Computed properties of Ag2P (P6/mmm)

Ag2P was built from In2Bi (P6/mmm) by replacing In by Ag, then replacing Bi by P.

Method
GPAW relaxed the cell in PBE, with GPAW's PBE PAW data sets, plane waves to 550 eV, Gaussian smearing of 0.1 eV. A copy was also relaxed with the machine-learned potential MACE-MPA-0 and r2SCAN (VASP).

Computing times, on virtual CPUs of a shared server
Method | k-points | One run
PBE (GPAW) | 8×8×11 | 60 s on 2 CPUs
r2SCAN (VASP) | 8×8×11 | not given
MACE-MPA-0 | n/a | under 1 s on 1 CPU
One run is the wall time to compute the 3-atom cell from scratch, at fixed geometry with those k-points, plus any analysis of its bands, orbitals and charges, which differs between methods.

A machine-learned potential finds that this structure, once disturbed, distorts and gains at least 333 meV per atom. The density of states is a broadened average over interpolated bands, and can be 20% or more from the value at the Fermi level itself. PBE: This metal's phonons change too much with the k-mesh or smearing to give. The formation energy's elemental references include orthorhombic P. The Fermi velocity is from interpolated bands, which at times puts it 10 to 20% too low.

Properties
Method | Formation energy (eV/atom) | Volume per atom (Å³) | Density of states at E_F (states/eV per atom) | Mean Fermi velocity (10⁵ m/s)
PBE | 0.412 | 17.84 | 0.39 | 7.4
MACE-MPA-0 | 0.414 | 17.69 | n/a | n/a
r2SCAN | 0.455 | 17.54 | 0.36 | 7.8

It has no band gap in PBE, and the states at the Fermi level are mainly P p and Ag d.

Stability
At 0 K, PBE finds it unstable against strain. In PBE it is unstable against its elements.

Structure
The crystal is hexagonal (P6/mmm). Its primitive cell in extended XYZ format, in Å:
3
Lattice="4.7344 0 0 -2.3672 4.1001 0 0 0 2.7578" pbc="T T T"
Ag 2.367 1.367 1.379
Ag 0 2.733 1.379
P 0 0 0